Crystal record: CdSnSiO5 (C2/c)

The starting structure is a calculated one from the Alexandria database (agm005063990).

HSE06: hybrid DFT (our DFT code), gave the structure
r2SCAN: meta-GGA DFT (our DFT code), relaxed for itself
MACE-MPA-0: machine-learned potential, relaxed for itself

Computing times, on virtual CPUs of a shared AMD EPYC server
Method | k-points | One run
HSE06 (our DFT code) | 4×4×3 | 61 s on 2 CPUs
r2SCAN (our DFT code) | 5×5×4 | 75 s on 1 CPU
r2SCAN+D3(BJ)-ATM (our DFT code) | 5×5×4 | 40 s on 1 CPU
MGGAC (VASP) | 5×5×4 | not given
M06-2X (VASP) | 3×3×2 | not given
HSE06+BSE (VASP) | 5×5×4 | not given
MACE-MPA-0 | n/a | under 1 s on 1 CPU
One run is the wall time to compute the 16-atom cell from scratch, at fixed geometry with those k-points, plus any analysis of its bands, orbitals and charges, which differs between methods. Semilocal runs correct the energies, forces and stresses of HSE06 (our DFT code) for a coarse k-mesh, and a single run's time leaves them out. The time of a method with +BSE in its name includes its semilocal bands and screening, but not the run whose gap it borrows.

{"space_group": "C2/c (No. 15)", "abc_angstrom": [6.867, 8.669, 7.313], "angles": [90, 114.89, 90], "sites": [["O", "4e", 0, 0.0891, 0.75], ["O", "8f", 0.0981, 0.2166, 0.1256], ["O", "8f", 0.3217, 0.0556, 0.5972], ["Si", "4e", 0, 0.3242, 0.25], ["Cd", "4e", 0, 0.6664, 0.25], ["Sn", "4a", 0, 0, 0]]}

Cd has 3 O at 2.12 to 2.30 Å; Si has 4 O at 1.63 to 1.64 Å; Sn has 6 O at 1.98 to 2.07 Å.

Property | Method and value
Band gap (eV) | HSE06 gives 4.18, r2SCAN gives 3.08
Formation energy (eV/atom) | HSE06 gives −2.019, r2SCAN gives −2.174, MACE-MPA-0 gives −2.104
Volume per atom (Å³) | HSE06 gives 12.34, r2SCAN gives 12.20, MACE-MPA-0 gives 12.73
Bulk modulus (GPa) | MACE-MPA-0 gives 97
Harmonic-mean electron mass (m_e) | r2SCAN gives 0.328

M06-2X typically makes a semiconductor's gap 2.3 eV too wide. The hybrid M06-2X in the program VASP disagrees on the band gap, giving 7.57 eV. Local-orbital optB88-vdW in the program SIESTA disagrees on the band gap, giving 2.01 eV. Excitons were added by the Bethe-Salpeter equation (HSE06+BSE, in VASP), on r2SCAN bands moved rigidly to the gap of HSE06. The equation's k-mesh and limited bands can put its refractive index 5% off, or 10% near the absorption edge. HSE06's gap is often 1 to 3 eV too narrow in a wide-gap crystal, and about 1 eV in a thin film, which puts the excitons too low by as much, and an index up to 15% too high. In HSE06+BSE, the mean refractive index at 589 nm is 1.88.

At 0 K, HSE06 finds a vibration that is very soft or unstable, though r2SCAN finds no imaginary vibration at the zone centre.